Relaxed structures: InGaPAs

Biaxial strain was applied to InGaPAs in the (0001) plane. Positive strain is tensile. Indices refer to the conventional cell of the ordered crystal (R3m). The atoms and the rest of the lattice relaxed, so that the only stress is the imposed one.

InGaPAs (R3m), +1.2% biaxial strain in the (0001) plane, relaxed in r2SCAN (VASP):
{"group": "R3m", "cell": {"a": 4.138, "c": 40.004}, "sites": [["As", "3a", 0, 0, 0.0617], ["As", "3a", 0, 0, 0.8087], ["Ga", "3a", 0, 0, 0.0002], ["Ga", "3a", 0, 0, 0.7475], ["In", "3a", 0, 0, 0.2522], ["In", "3a", 0, 0, 0.4999], ["P", "3a", 0, 0, 0.3162], ["P", "3a", 0, 0, 0.5636]]}

InGaPAs (R3m), +1.2% biaxial strain in the (0001) plane, relaxed in PBEsol (VASP):
{"group": "R3m", "cell": {"a": 4.123, "c": 39.896}, "sites": [["As", "3a", 0, 0, 0.0616], ["As", "3a", 0, 0, 0.8087], ["Ga", "3a", 0, 0, 0.7475], ["Ga", "3a", 0, 0, 0], ["In", "3a", 0, 0, 0.2522], ["In", "3a", 0, 0, 0.5001], ["P", "3a", 0, 0, 0.3162], ["P", "3a", 0, 0, 0.5637]]}

InGaPAs (R3m), +2.4% biaxial strain in the (0001) plane, relaxed in r2SCAN (VASP):
{"group": "R3m", "cell": {"a": 4.187, "c": 39.772}, "sites": [["As", "3a", 0, 0, 0.0619], ["As", "3a", 0, 0, 0.809], ["Ga", "3a", 0, 0, 0], ["Ga", "3a", 0, 0, 0.7475], ["In", "3a", 0, 0, 0.2518], ["In", "3a", 0, 0, 0.4997], ["P", "3a", 0, 0, 0.3163], ["P", "3a", 0, 0, 0.5638]]}

InGaPAs (R3m), +2.4% biaxial strain in the (0001) plane, relaxed in PBEsol (VASP):
{"group": "R3m", "cell": {"a": 4.172, "c": 39.645}, "sites": [["As", "3a", 0, 0, 0.191], ["As", "3a", 0, 0, 0.9382], ["Ga", "3a", 0, 0, 0.0002], ["Ga", "3a", 0, 0, 0.2526], ["In", "3a", 0, 0, 0.5001], ["In", "3a", 0, 0, 0.7481], ["P", "3a", 0, 0, 0.4361], ["P", "3a", 0, 0, 0.6837]]}

InGaPAs (R3m), +3.6% biaxial strain in the (0001) plane, relaxed in r2SCAN (VASP):
{"group": "R3m", "cell": {"a": 4.236, "c": 39.554}, "sites": [["As", "3a", 0, 0, 0.0621], ["As", "3a", 0, 0, 0.8093], ["Ga", "3a", 0, 0, 0.7474], ["Ga", "3a", 0, 0, 0.9999], ["In", "3a", 0, 0, 0.2515], ["In", "3a", 0, 0, 0.4994], ["P", "3a", 0, 0, 0.3164], ["P", "3a", 0, 0, 0.5639]]}

InGaPAs (R3m), +3.6% biaxial strain in the (0001) plane, relaxed in PBEsol (VASP):
{"group": "R3m", "cell": {"a": 4.22, "c": 39.41}, "sites": [["As", "3a", 0, 0, 0.062], ["As", "3a", 0, 0, 0.8094], ["Ga", "3a", 0, 0, 0.7473], ["Ga", "3a", 0, 0, 0.9996], ["In", "3a", 0, 0, 0.2516], ["In", "3a", 0, 0, 0.4996], ["P", "3a", 0, 0, 0.3164], ["P", "3a", 0, 0, 0.5641]]}

InGaPAs (R3m), +3.6% biaxial strain in the (0001) plane, other dimensions held, relaxed in r2SCAN (VASP):
{"group": "R3m", "cell": {"a": 4.236, "c": 40.263}, "sites": [["As", "3a", 0, 0, 0.0619], ["As", "3a", 0, 0, 0.8091], ["Ga", "3a", 0, 0, 0.0002], ["Ga", "3a", 0, 0, 0.7477], ["In", "3a", 0, 0, 0.2517], ["In", "3a", 0, 0, 0.4997], ["P", "3a", 0, 0, 0.3161], ["P", "3a", 0, 0, 0.5637]]}

InGaPAs (R3m), +3.6% biaxial strain in the (0001) plane, other dimensions held, relaxed in PBEsol (VASP):
{"group": "R3m", "cell": {"a": 4.22, "c": 40.136}, "sites": [["As", "3a", 0, 0, 0.0618], ["As", "3a", 0, 0, 0.8092], ["Ga", "3a", 0, 0, 0.7476], ["Ga", "3a", 0, 0, 0.9999], ["In", "3a", 0, 0, 0.2518], ["In", "3a", 0, 0, 0.4999], ["P", "3a", 0, 0, 0.3161], ["P", "3a", 0, 0, 0.5638]]}
